Orthorhombic Cu2MgI4 from first principles

Cu2MgI4 was built from Li2MgCl4 (Cmmm) by replacing Cl by I, then replacing Li by Cu.

How was it computed?
PBEsol: plane-wave DFT (GPAW), gave the structure
HSE06: hybrid DFT (VASP), relaxed for itself
PET-OMAD-S+D3(BJ): machine-learned potential, relaxed for itself

Computing times, on virtual CPUs of a shared Intel Xeon server
Method | k-points | One run
PBEsol (GPAW) | 4×4×6 | 3.7 min on 2 CPUs
r2SCAN (VASP) | 4×4×6 | not given
rMGGAC (VASP) | 4×4×6 | not given
HSE06 (VASP) | 3×3×4 | not given
PET-OMAD-S+D3(BJ) | n/a | under 1 s on 1 CPU
One run is the wall time to compute the 7-atom cell from scratch, at fixed geometry with those k-points, plus any analysis of its bands, orbitals and charges, which differs between methods. Semilocal runs correct the energies, forces and stresses of HSE06 (VASP) for a coarse k-mesh, and a single run's time leaves them out.

A machine-learned potential finds that this structure, once disturbed, distorts and gains at least 125 meV per atom. Spin-orbit coupling is left out of the properties listed below, though the crystal holds I. The formation energy's elemental references include the I2 molecule. The HSE06 k-mesh is coarse, which can put its gap about 0.1 eV off.

Where are the atoms?
The crystal is orthorhombic (Cmmm). Its primitive cell in extended XYZ format, in Å:
7
Lattice="4.035 -5.6898 0 4.035 5.6898 0 0 0 4.0452" pbc="T T T"
Cu 2.017 2.845 0
Cu 2.017 -2.845 0
Mg 4.035 0 2.023
I 1.992 0 0
I 6.077 0 0
I 4.035 -2.858 2.023
I 4.035 2.858 2.023

What does the calculation predict?
Band gap (eV): PBEsol gives 0.00, HSE06 gives 1.07
Formation energy (eV/atom): PBEsol gives −0.592, HSE06 gives −0.664, PET-OMAD-S+D3(BJ) gives −0.693
Volume per atom (Å³): PBEsol gives 26.53, HSE06 gives 28.19, PET-OMAD-S+D3(BJ) gives 24.71
Bulk modulus (GPa): PET-OMAD-S+D3(BJ) gives 47
Highest TO phonon at Γ (cm⁻¹): PBEsol gives 248, PET-OMAD-S+D3(BJ) gives 259

It has no band gap in PBEsol.

What is known of its stability?
At 0 K, PBEsol finds it unstable, with imaginary vibration at the zone centre (down to 54i cm⁻¹).